Relaxed structures: PbSnTe2

In PbSnTe2, every Pb atom was replaced by Mg, Zn or Cd. Each began in the structure of PbSnTe2, and the atoms and the lattice relaxed within its symmetry.

PbSnTe2 (R-3m), relaxed in LDA+SOC (our DFT code):
{"group": "R-3m", "cell": {"a": 4.452, "c": 43.7}, "sites": [["Pb", "6c", 0, 0, 0.124], ["Sn", "6c", 0, 0, 0.374], ["Te", "3a", 0, 0, 0], ["Te", "3b", 0, 0, 0.5], ["Te", "6c", 0, 0, 0.2526]]}

PbSnTe2 (R-3m), relaxed in BEEF-vdW (VASP):
{"group": "R-3m", "cell": {"a": 4.639, "c": 45.498}, "sites": [["Pb", "6c", 0, 0, 0.124], ["Sn", "6c", 0, 0, 0.374], ["Te", "3a", 0, 0, 0], ["Te", "3b", 0, 0, 0.5], ["Te", "6c", 0, 0, 0.2522]]}

PbSnTe2 (R-3m), relaxed in r2SCAN+rVV10 (our DFT code):
{"group": "R-3m", "cell": {"a": 4.531, "c": 44.465}, "sites": [["Pb", "6c", 0, 0, 0.1239], ["Sn", "6c", 0, 0, 0.3738], ["Te", "3a", 0, 0, 0], ["Te", "3b", 0, 0, 0.5], ["Te", "6c", 0, 0, 0.2525]]}

PbSnTe2 (R-3m), relaxed in HSE06 (our DFT code):
{"group": "R-3m", "cell": {"a": 4.55, "c": 44.656}, "sites": [["Pb", "6c", 0, 0, 0.1239], ["Sn", "6c", 0, 0, 0.3739], ["Te", "3a", 0, 0, 0], ["Te", "3b", 0, 0, 0.5], ["Te", "6c", 0, 0, 0.2524]]}

PbSnTe2 (R-3m), relaxed in LDA (CP2K):
{"group": "R-3m", "cell": {"a": 4.455, "c": 43.707}, "sites": [["Pb", "6c", 0, 0, 0.1243], ["Sn", "6c", 0, 0, 0.3742], ["Te", "3a", 0, 0, 0], ["Te", "3b", 0, 0, 0.5], ["Te", "6c", 0, 0, 0.2518]]}

MgSnTe2 (R-3m), relaxed in r2SCAN (our DFT code):
{"group": "R-3m", "cell": {"a": 4.363, "c": 42.923}, "sites": [["Mg", "6c", 0, 0, 0.1274], ["Sn", "6c", 0, 0, 0.3774], ["Te", "3a", 0, 0, 0], ["Te", "3b", 0, 0, 0.5], ["Te", "6c", 0, 0, 0.244]]}

MgSnTe2 (R-3m), relaxed in PBEsol (VASP):
{"group": "R-3m", "cell": {"a": 4.325, "c": 42.382}, "sites": [["Mg", "6c", 0, 0, 0.1274], ["Sn", "6c", 0, 0, 0.3774], ["Te", "3a", 0, 0, 0], ["Te", "3b", 0, 0, 0.5], ["Te", "6c", 0, 0, 0.2442]]}

MgSnTe2 (R-3m), relaxed in BEEF-vdW (VASP):
{"group": "R-3m", "cell": {"a": 4.417, "c": 43.567}, "sites": [["Mg", "6c", 0, 0, 0.1276], ["Sn", "6c", 0, 0, 0.3778], ["Te", "3a", 0, 0, 0], ["Te", "3b", 0, 0, 0.5], ["Te", "6c", 0, 0, 0.2432]]}

MgSnTe2 (R-3m), relaxed in r2SCAN+rVV10 (our DFT code):
{"group": "R-3m", "cell": {"a": 4.34, "c": 42.705}, "sites": [["Mg", "6c", 0, 0, 0.1274], ["Sn", "6c", 0, 0, 0.3774], ["Te", "3a", 0, 0, 0], ["Te", "3b", 0, 0, 0.5], ["Te", "6c", 0, 0, 0.2441]]}

MgSnTe2 (R-3m), relaxed in HSE06 (our DFT code):
{"group": "R-3m", "cell": {"a": 4.353, "c": 42.763}, "sites": [["Mg", "6c", 0, 0, 0.1275], ["Sn", "6c", 0, 0, 0.3775], ["Te", "3a", 0, 0, 0], ["Te", "3b", 0, 0, 0.5], ["Te", "6c", 0, 0, 0.2439]]}

MgSnTe2 (R-3m), relaxed in LDA (CP2K):
{"group": "R-3m", "cell": {"a": 4.317, "c": 42.171}, "sites": [["Mg", "6c", 0, 0, 0.127], ["Sn", "6c", 0, 0, 0.377], ["Te", "3a", 0, 0, 0], ["Te", "3b", 0, 0, 0.5], ["Te", "6c", 0, 0, 0.2451]]}

ZnSnTe2 (R-3m), unstable to distortion according to a learned potential, relaxed in r2SCAN (our DFT code):
{"group": "R-3m", "cell": {"a": 4.26, "c": 42.123}, "sites": [["Sn", "6c", 0, 0, 0.3795], ["Te", "3a", 0, 0, 0], ["Te", "3b", 0, 0, 0.5], ["Te", "6c", 0, 0, 0.2415], ["Zn", "6c", 0, 0, 0.1292]]}

ZnSnTe2 (R-3m), unstable to distortion according to a learned potential, relaxed in PBEsol (VASP):
{"group": "R-3m", "cell": {"a": 4.205, "c": 41.638}, "sites": [["Sn", "6c", 0, 0, 0.3797], ["Te", "3a", 0, 0, 0], ["Te", "3b", 0, 0, 0.5], ["Te", "6c", 0, 0, 0.241], ["Zn", "6c", 0, 0, 0.1294]]}

ZnSnTe2 (R-3m), unstable to distortion according to a learned potential, relaxed in LDA+SOC (our DFT code):
{"group": "R-3m", "cell": {"a": 4.162, "c": 41.321}, "sites": [["Sn", "6c", 0, 0, 0.3799], ["Te", "3a", 0, 0, 0], ["Te", "3b", 0, 0, 0.5], ["Te", "6c", 0, 0, 0.2408], ["Zn", "6c", 0, 0, 0.1295]]}

ZnSnTe2 (R-3m), unstable to distortion according to a learned potential, relaxed in BEEF-vdW (VASP):
{"group": "R-3m", "cell": {"a": 4.345, "c": 42.827}, "sites": [["Sn", "6c", 0, 0, 0.3794], ["Te", "3a", 0, 0, 0], ["Te", "3b", 0, 0, 0.5], ["Te", "6c", 0, 0, 0.2419], ["Zn", "6c", 0, 0, 0.1292]]}

ZnSnTe2 (R-3m), unstable to distortion according to a learned potential, relaxed in r2SCAN+rVV10 (our DFT code):
{"group": "R-3m", "cell": {"a": 4.232, "c": 41.897}, "sites": [["Sn", "6c", 0, 0, 0.3795], ["Te", "3a", 0, 0, 0], ["Te", "3b", 0, 0, 0.5], ["Te", "6c", 0, 0, 0.2414], ["Zn", "6c", 0, 0, 0.1292]]}

ZnSnTe2 (R-3m), unstable to distortion according to a learned potential, relaxed in HSE06 (our DFT code):
{"group": "R-3m", "cell": {"a": 4.263, "c": 42.041}, "sites": [["Sn", "6c", 0, 0, 0.3793], ["Te", "3a", 0, 0, 0], ["Te", "3b", 0, 0, 0.5], ["Te", "6c", 0, 0, 0.2416], ["Zn", "6c", 0, 0, 0.1289]]}

ZnSnTe2 (R-3m), unstable to distortion according to a learned potential, relaxed in LDA (CP2K):
{"group": "R-3m", "cell": {"a": 4.185, "c": 41.306}, "sites": [["Sn", "6c", 0, 0, 0.3796], ["Te", "3a", 0, 0, 0], ["Te", "3b", 0, 0, 0.5], ["Te", "6c", 0, 0, 0.2414], ["Zn", "6c", 0, 0, 0.1293]]}

CdSnTe2 (R-3m), unstable to distortion according to a learned potential, relaxed in r2SCAN (our DFT code):
{"group": "R-3m", "cell": {"a": 4.408, "c": 42.907}, "sites": [["Cd", "6c", 0, 0, 0.127], ["Sn", "6c", 0, 0, 0.3771], ["Te", "3a", 0, 0, 0], ["Te", "3b", 0, 0, 0.5], ["Te", "6c", 0, 0, 0.2462]]}

CdSnTe2 (R-3m), unstable to distortion according to a learned potential, relaxed in PBEsol (VASP):
{"group": "R-3m", "cell": {"a": 4.356, "c": 42.261}, "sites": [["Cd", "6c", 0, 0, 0.1271], ["Sn", "6c", 0, 0, 0.3772], ["Te", "3a", 0, 0, 0], ["Te", "3b", 0, 0, 0.5], ["Te", "6c", 0, 0, 0.246]]}

CdSnTe2 (R-3m), unstable to distortion according to a learned potential, relaxed in BEEF-vdW (VASP):
{"group": "R-3m", "cell": {"a": 4.488, "c": 43.678}, "sites": [["Cd", "6c", 0, 0, 0.127], ["Sn", "6c", 0, 0, 0.3771], ["Te", "3a", 0, 0, 0], ["Te", "3b", 0, 0, 0.5], ["Te", "6c", 0, 0, 0.2464]]}

CdSnTe2 (R-3m), unstable to distortion according to a learned potential, relaxed in r2SCAN+rVV10 (our DFT code):
{"group": "R-3m", "cell": {"a": 4.381, "c": 42.617}, "sites": [["Cd", "6c", 0, 0, 0.1271], ["Sn", "6c", 0, 0, 0.3771], ["Te", "3a", 0, 0, 0], ["Te", "3b", 0, 0, 0.5], ["Te", "6c", 0, 0, 0.2462]]}

CdSnTe2 (R-3m), unstable to distortion according to a learned potential, relaxed in HSE06 (our DFT code):
{"group": "R-3m", "cell": {"a": 4.405, "c": 42.776}, "sites": [["Cd", "6c", 0, 0, 0.1269], ["Sn", "6c", 0, 0, 0.377], ["Te", "3a", 0, 0, 0], ["Te", "3b", 0, 0, 0.5], ["Te", "6c", 0, 0, 0.2462]]}

CdSnTe2 (R-3m), unstable to distortion according to a learned potential, relaxed in LDA (CP2K):
{"group": "R-3m", "cell": {"a": 4.332, "c": 41.989}, "sites": [["Cd", "6c", 0, 0, 0.1271], ["Sn", "6c", 0, 0, 0.3771], ["Te", "3a", 0, 0, 0], ["Te", "3b", 0, 0, 0.5], ["Te", "6c", 0, 0, 0.2462]]}

CdSnTe2 (R-3m), held on the lattice of PbSnTe2, relaxed in r2SCAN (our DFT code):
{"group": "R-3m", "cell": {"a": 4.561, "c": 44.763}, "sites": [["Cd", "6c", 0, 0, 0.127], ["Sn", "6c", 0, 0, 0.3771], ["Te", "3a", 0, 0, 0], ["Te", "3b", 0, 0, 0.5], ["Te", "6c", 0, 0, 0.2463]]}

CdSnTe2 (R-3m), held on the lattice of PbSnTe2, relaxed in PBEsol (VASP):
{"group": "R-3m", "cell": {"a": 4.5, "c": 44.171}, "sites": [["Cd", "6c", 0, 0, 0.1271], ["Sn", "6c", 0, 0, 0.3772], ["Te", "3a", 0, 0, 0], ["Te", "3b", 0, 0, 0.5], ["Te", "6c", 0, 0, 0.2462]]}

CdSnTe2 (R-3m), held on the lattice of PbSnTe2, relaxed in BEEF-vdW (VASP):
{"group": "R-3m", "cell": {"a": 4.639, "c": 45.507}, "sites": [["Cd", "6c", 0, 0, 0.1269], ["Sn", "6c", 0, 0, 0.377], ["Te", "3a", 0, 0, 0], ["Te", "3b", 0, 0, 0.5], ["Te", "6c", 0, 0, 0.2467]]}

CdSnTe2 (R-3m), held on the lattice of PbSnTe2, relaxed in r2SCAN+rVV10 (our DFT code):
{"group": "R-3m", "cell": {"a": 4.531, "c": 44.471}, "sites": [["Cd", "6c", 0, 0, 0.127], ["Sn", "6c", 0, 0, 0.3771], ["Te", "3a", 0, 0, 0], ["Te", "3b", 0, 0, 0.5], ["Te", "6c", 0, 0, 0.2461]]}

CdSnTe2 (R-3m), held on the lattice of PbSnTe2, relaxed in HSE06 (our DFT code):
{"group": "R-3m", "cell": {"a": 4.551, "c": 44.626}, "sites": [["Cd", "6c", 0, 0, 0.1268], ["Sn", "6c", 0, 0, 0.377], ["Te", "3a", 0, 0, 0], ["Te", "3b", 0, 0, 0.5], ["Te", "6c", 0, 0, 0.2462]]}

CdSnTe2 (R-3m), held on the lattice of PbSnTe2, relaxed in LDA (CP2K):
{"group": "R-3m", "cell": {"a": 4.455, "c": 43.709}, "sites": [["Cd", "6c", 0, 0, 0.1272], ["Sn", "6c", 0, 0, 0.3772], ["Te", "3a", 0, 0, 0], ["Te", "3b", 0, 0, 0.5], ["Te", "6c", 0, 0, 0.2462]]}
